Relaxed structures: Ti2Pd

Biaxial strain was applied to Ti2Pd in the (110) plane. Positive strain is tensile. The atoms and the rest of the lattice relaxed, so that the only stress is the imposed one.

Ti2Pd (I4/mmm), relaxed in vdW-DF3-opt2 (Quantum ESPRESSO):
{"group": "I4/mmm", "cell": {"a": 3.101, "c": 9.846}, "sites": [["Pd", "2a", 0, 0, 0], ["Ti", "4e", 0, 0, 0.3356]]}

Ti2Pd (I4/mmm), -1.5% biaxial strain in the (110) plane, relaxed in r2SCAN (our DFT code):
{"group": "Fmmm", "cell": {"a": 4.323, "b": 4.45, "c": 9.772}, "sites": [["Pd", "4a", 0, 0, 0], ["Ti", "8i", 0, 0, 0.3358]]}

Ti2Pd (I4/mmm), -1.5% biaxial strain in the (110) plane, relaxed in PBEsol (our DFT code):
{"group": "Fmmm", "cell": {"a": 4.303, "b": 4.428, "c": 9.631}, "sites": [["Pd", "4a", 0, 0, 0], ["Ti", "8i", 0, 0, 0.3357]]}

Ti2Pd (I4/mmm), -1.5% biaxial strain in the (110) plane, relaxed in vdW-DF3-opt2 (Quantum ESPRESSO):
{"group": "Fmmm", "cell": {"a": 4.32, "b": 4.446, "c": 9.698}, "sites": [["Pd", "4a", 0, 0, 0], ["Ti", "8i", 0, 0, 0.3355]]}

Ti2Pd (I4/mmm), -1.5% biaxial strain in the (110) plane, relaxed in HSE06 (our DFT code):
{"group": "Fmmm", "cell": {"a": 4.278, "b": 4.401, "c": 9.933}, "sites": [["Pd", "4a", 0, 0, 0], ["Ti", "8i", 0, 0, 0.3349]]}

Ti2Pd (I4/mmm), -0.75% biaxial strain in the (110) plane, relaxed in r2SCAN (our DFT code):
{"group": "Fmmm", "cell": {"a": 4.356, "b": 4.42, "c": 9.847}, "sites": [["Pd", "4a", 0, 0, 0], ["Ti", "8i", 0, 0, 0.3359]]}

Ti2Pd (I4/mmm), -0.75% biaxial strain in the (110) plane, relaxed in PBEsol (our DFT code):
{"group": "Fmmm", "cell": {"a": 4.336, "b": 4.398, "c": 9.705}, "sites": [["Pd", "4a", 0, 0, 0], ["Ti", "8i", 0, 0, 0.3358]]}

Ti2Pd (I4/mmm), -0.75% biaxial strain in the (110) plane, relaxed in vdW-DF3-opt2 (Quantum ESPRESSO):
{"group": "Fmmm", "cell": {"a": 4.353, "b": 4.416, "c": 9.772}, "sites": [["Pd", "4a", 0, 0, 0], ["Ti", "8i", 0, 0, 0.3355]]}

Ti2Pd (I4/mmm), -0.75% biaxial strain in the (110) plane, relaxed in HSE06 (our DFT code):
{"group": "Fmmm", "cell": {"a": 4.311, "b": 4.371, "c": 10.009}, "sites": [["Pd", "4a", 0, 0, 0], ["Ti", "8i", 0, 0, 0.335]]}

Ti2Pd (I4/mmm), +0.75% biaxial strain in the (110) plane, relaxed in r2SCAN (our DFT code):
{"group": "Fmmm", "cell": {"a": 4.358, "b": 4.422, "c": 9.996}, "sites": [["Pd", "4a", 0, 0, 0], ["Ti", "8i", 0, 0, 0.336]]}

Ti2Pd (I4/mmm), +0.75% biaxial strain in the (110) plane, relaxed in PBEsol (our DFT code):
{"group": "Fmmm", "cell": {"a": 4.339, "b": 4.401, "c": 9.851}, "sites": [["Pd", "4a", 0, 0, 0], ["Ti", "8i", 0, 0, 0.336]]}

Ti2Pd (I4/mmm), +0.75% biaxial strain in the (110) plane, relaxed in vdW-DF3-opt2 (Quantum ESPRESSO):
{"group": "Fmmm", "cell": {"a": 4.356, "b": 4.418, "c": 9.92}, "sites": [["Pd", "4a", 0, 0, 0], ["Ti", "8i", 0, 0, 0.3357]]}

Ti2Pd (I4/mmm), +0.75% biaxial strain in the (110) plane, relaxed in HSE06 (our DFT code):
{"group": "Fmmm", "cell": {"a": 4.316, "b": 4.376, "c": 10.16}, "sites": [["Pd", "4a", 0, 0, 0], ["Ti", "8i", 0, 0, 0.3351]]}

Ti2Pd (I4/mmm), +1.5% biaxial strain in the (110) plane, relaxed in r2SCAN (our DFT code):
{"group": "Fmmm", "cell": {"a": 4.328, "b": 4.455, "c": 10.07}, "sites": [["Pd", "4a", 0, 0, 0], ["Ti", "8i", 0, 0, 0.3361]]}

Ti2Pd (I4/mmm), +1.5% biaxial strain in the (110) plane, relaxed in PBEsol (our DFT code):
{"group": "Fmmm", "cell": {"a": 4.31, "b": 4.434, "c": 9.925}, "sites": [["Pd", "4a", 0, 0, 0], ["Ti", "8i", 0, 0, 0.336]]}

Ti2Pd (I4/mmm), +1.5% biaxial strain in the (110) plane, relaxed in vdW-DF3-opt2 (Quantum ESPRESSO):
{"group": "Fmmm", "cell": {"a": 4.326, "b": 4.451, "c": 9.993}, "sites": [["Pd", "4a", 0, 0, 0], ["Ti", "8i", 0, 0, 0.3358]]}

Ti2Pd (I4/mmm), +1.5% biaxial strain in the (110) plane, relaxed in HSE06 (our DFT code):
{"group": "Fmmm", "cell": {"a": 4.285, "b": 4.409, "c": 10.236}, "sites": [["Pd", "4a", 0, 0, 0], ["Ti", "8i", 0, 0, 0.3351]]}

Ti2Pd (I4/mmm), +1.5% biaxial strain in the (110) plane, relaxed in LDA (SIESTA):
{"group": "Fmmm", "cell": {"a": 4.272, "b": 4.396, "c": 9.811}, "sites": [["Pd", "4a", 0, 0, 0], ["Ti", "8i", 0, 0, 0.3361]]}

Ti2Pd (I4/mmm), +1.5% biaxial strain in the (110) plane, other dimensions held, relaxed in r2SCAN (our DFT code):
{"group": "Fmmm", "cell": {"a": 4.389, "b": 4.455, "c": 10.07}, "sites": [["Pd", "4a", 0, 0, 0], ["Ti", "8i", 0, 0, 0.3362]]}

Ti2Pd (I4/mmm), +1.5% biaxial strain in the (110) plane, other dimensions held, relaxed in PBEsol (our DFT code):
{"group": "Fmmm", "cell": {"a": 4.368, "b": 4.434, "c": 9.925}, "sites": [["Pd", "4a", 0, 0, 0], ["Ti", "8i", 0, 0, 0.3362]]}

Ti2Pd (I4/mmm), +1.5% biaxial strain in the (110) plane, other dimensions held, relaxed in vdW-DF3-opt2 (Quantum ESPRESSO):
{"group": "Fmmm", "cell": {"a": 4.386, "b": 4.451, "c": 9.993}, "sites": [["Pd", "4a", 0, 0, 0], ["Ti", "8i", 0, 0, 0.3359]]}

Ti2Pd (I4/mmm), +1.5% biaxial strain in the (110) plane, other dimensions held, relaxed in HSE06 (our DFT code):
{"group": "Fmmm", "cell": {"a": 4.343, "b": 4.409, "c": 10.236}, "sites": [["Pd", "4a", 0, 0, 0], ["Ti", "8i", 0, 0, 0.3352]]}
